Relaxed structures: Sr4BiSb

The Sb and Bi atoms of Sr4BiSb were arranged in different patterns on the sites that they share. All patterns used one cell of 12 atoms with 4 of these sites, and the atoms and the lattice relaxed.

Sr4BiSb (Fmm2), relaxed in PBEsol (GPAW):
{"group": "Fmm2", "cell": {"a": 7.07, "b": 7.084, "c": 17.765}, "sites": [["Bi", "4a", 0, 0, 0.8645], ["Sb", "4a", 0, 0, 0.1344], ["Sr", "4a", 0, 0, 0.321], ["Sr", "4a", 0, 0, 0.6768], ["Sr", "8b", 0.25, 0.25, 0.0016]]}
